Relaxed structures: SnSi2Ge3

The amount of Sb in SnSi2Ge3 was varied, by putting it in place of one Ge atom (next to 4 Si) in cells of 24 and 12 atoms. In each cell the atoms and the lattice relaxed.

Sb substituting for Ge (next to 4 Si) in SnSi2Ge3 (Pmn21), 8.33% Sb, relaxed in r2SCAN (VASP):
24
Lattice="4.1273 0.0035 5.7 -4.1273 0.0035 5.7 0 -12.3073 -0.0075" pbc="T T T"
Sn 0 -5.021 0.031
Si 0 -1.095 0.041
Si 0 -9.271 0.07
Si -1.916 -11.359 2.731
Si 1.916 -11.359 2.731
Sn -2.057 -7.257 2.877
Sn 2.057 -7.257 2.877
Si -2.06 -2.911 2.864
Si 2.06 -2.911 2.864
Ge 0 -11.323 4.219
Ge 0 -2.865 4.183
Ge 0 -7.348 4.458
Si 0 -9.397 5.694
Sn 0 -5.025 5.725
Si 0 -0.967 5.68
Ge -2.055 -9.406 7.024
Ge 2.055 -9.406 7.024
Ge -2.056 -1.023 7.038
Ge 2.056 -1.023 7.038
Ge -2.062 -4.941 7.299
Ge 2.062 -4.941 7.299
Sb 0 -11.311 9.856
Ge 0 -2.894 9.856
Ge 0 -7.3 10.13

Sb substituting for Ge (next to 4 Si) in SnSi2Ge3 (Pmn21), 8.33% Sb, relaxed in PBEsol (GPAW):
24
Lattice="4.1311 0.0058 5.6998 -4.1311 0.0058 5.6998 0 -12.3128 -0.0124" pbc="T T T"
Sn 0 -5.023 0.027
Si 0 -1.089 0.039
Si 0 -9.279 0.072
Si -1.927 -11.363 2.733
Si 1.927 -11.363 2.733
Sn -2.059 -7.26 2.871
Sn 2.059 -7.26 2.871
Si -2.061 -2.914 2.865
Si 2.061 -2.914 2.865
Ge 0 -11.325 4.217
Ge 0 -2.872 4.181
Ge 0 -7.342 4.448
Si 0 -9.396 5.691
Sn 0 -5.025 5.721
Si 0 -0.969 5.678
Ge -2.052 -9.403 7.022
Ge 2.052 -9.403 7.022
Ge -2.055 -1.02 7.037
Ge 2.055 -1.02 7.037
Ge -2.064 -4.946 7.291
Ge 2.064 -4.946 7.291
Sb 0 -11.307 9.857
Ge 0 -2.895 9.853
Ge 0 -7.295 10.123
